Relaxed structures: CuGeO3

A uniaxial stress strained CuGeO3 along [010]. Positive strain is tensile. The atoms and the rest of the lattice relaxed, so that the only stress is the imposed one.

CuGeO3 (Pmma), -0.5% uniaxial strain along [010], spin-polarized, not the ground state, relaxed in r2SCAN+D3(BJ):
{"group": "Pmma", "cell": {"a": 8.265, "b": 2.922, "c": 4.852}, "sites": [["Cu", "2a", 0, 0, 0], ["Ge", "2f", 0.25, 0.5, 0.431], ["O", "2e", 0.25, 0, 0.6382], ["O", "4j", 0.0778, 0.5, 0.2234]]}

CuGeO3 (Pmma), -0.5% uniaxial strain along [010], spin-polarized, not the ground state, relaxed in rVV10:
{"group": "Pmma", "cell": {"a": 8.347, "b": 2.983, "c": 4.951}, "sites": [["Cu", "2a", 0, 0, 0], ["Ge", "2f", 0.25, 0.5, 0.4303], ["O", "2e", 0.25, 0, 0.638], ["O", "4j", 0.0746, 0.5, 0.225]]}

CuGeO3 (Pmma), -0.5% uniaxial strain along [010], spin-polarized, not the ground state, relaxed in HSE06+D3(BJ):
{"group": "Pmma", "cell": {"a": 8.358, "b": 2.917, "c": 4.815}, "sites": [["Cu", "2a", 0, 0, 0], ["Ge", "2f", 0.25, 0.5, 0.4291], ["O", "2e", 0.25, 0, 0.6368], ["O", "4j", 0.081, 0.5, 0.2204]]}

CuGeO3 (Pmma), -1% uniaxial strain along [010], spin-polarized, not the ground state, relaxed in r2SCAN+D3(BJ):
{"group": "Pmma", "cell": {"a": 8.281, "b": 2.908, "c": 4.859}, "sites": [["Cu", "2a", 0, 0, 0], ["Ge", "2f", 0.25, 0.5, 0.4307], ["O", "2e", 0.25, 0, 0.639], ["O", "4j", 0.0781, 0.5, 0.2236]]}

CuGeO3 (Pmma), -1% uniaxial strain along [010], spin-polarized, not the ground state, relaxed in rVV10:
{"group": "Pmma", "cell": {"a": 8.364, "b": 2.968, "c": 4.958}, "sites": [["Cu", "2a", 0, 0, 0], ["Ge", "2f", 0.25, 0.5, 0.43], ["O", "2e", 0.25, 0, 0.6387], ["O", "4j", 0.0749, 0.5, 0.2252]]}

CuGeO3 (Pmma), -1% uniaxial strain along [010], spin-polarized, not the ground state, relaxed in HSE06+D3(BJ):
{"group": "Pmma", "cell": {"a": 8.369, "b": 2.903, "c": 4.823}, "sites": [["Cu", "2a", 0, 0, 0], ["Ge", "2f", 0.25, 0.5, 0.4289], ["O", "2e", 0.25, 0, 0.6375], ["O", "4j", 0.0812, 0.5, 0.2206]]}

CuGeO3 (Pmma), -1.5% uniaxial strain along [010], spin-polarized, not the ground state, relaxed in r2SCAN+D3(BJ):
{"group": "Pmma", "cell": {"a": 8.297, "b": 2.893, "c": 4.866}, "sites": [["Cu", "2a", 0, 0, 0], ["Ge", "2f", 0.25, 0.5, 0.4304], ["O", "2e", 0.25, 0, 0.6398], ["O", "4j", 0.0784, 0.5, 0.2238]]}

CuGeO3 (Pmma), -1.5% uniaxial strain along [010], spin-polarized, not the ground state, relaxed in rVV10:
{"group": "Pmma", "cell": {"a": 8.382, "b": 2.953, "c": 4.965}, "sites": [["Cu", "2a", 0, 0, 0], ["Ge", "2f", 0.25, 0.5, 0.4297], ["O", "2e", 0.25, 0, 0.6394], ["O", "4j", 0.0752, 0.5, 0.2254]]}

CuGeO3 (Pmma), -1.5% uniaxial strain along [010], spin-polarized, not the ground state, relaxed in HSE06+D3(BJ):
{"group": "Pmma", "cell": {"a": 8.381, "b": 2.888, "c": 4.831}, "sites": [["Cu", "2a", 0, 0, 0], ["Ge", "2f", 0.25, 0.5, 0.4286], ["O", "2e", 0.25, 0, 0.6383], ["O", "4j", 0.0814, 0.5, 0.2209]]}

CuGeO3 (Pmma), -1.5% uniaxial strain along [010], other dimensions held, spin-polarized, not the ground state, relaxed in r2SCAN+D3(BJ):
{"group": "Pmma", "cell": {"a": 8.249, "b": 2.893, "c": 4.844}, "sites": [["Cu", "2a", 0, 0, 0], ["Ge", "2f", 0.25, 0.5, 0.4337], ["O", "2e", 0.25, 0, 0.644], ["O", "4j", 0.0778, 0.5, 0.2256]]}

CuGeO3 (Pmma), -1.5% uniaxial strain along [010], other dimensions held, spin-polarized, not the ground state, relaxed in rVV10:
{"group": "Pmma", "cell": {"a": 8.329, "b": 2.953, "c": 4.944}, "sites": [["Cu", "2a", 0, 0, 0], ["Ge", "2f", 0.25, 0.5, 0.433], ["O", "2e", 0.25, 0, 0.6436], ["O", "4j", 0.0745, 0.5, 0.2272]]}

CuGeO3 (Pmma), -1.5% uniaxial strain along [010], other dimensions held, spin-polarized, not the ground state, relaxed in HSE06+D3(BJ):
{"group": "Pmma", "cell": {"a": 8.349, "b": 2.888, "c": 4.805}, "sites": [["Cu", "2a", 0, 0, 0], ["Ge", "2f", 0.25, 0.5, 0.4316], ["O", "2e", 0.25, 0, 0.6424], ["O", "4j", 0.081, 0.5, 0.2226]]}
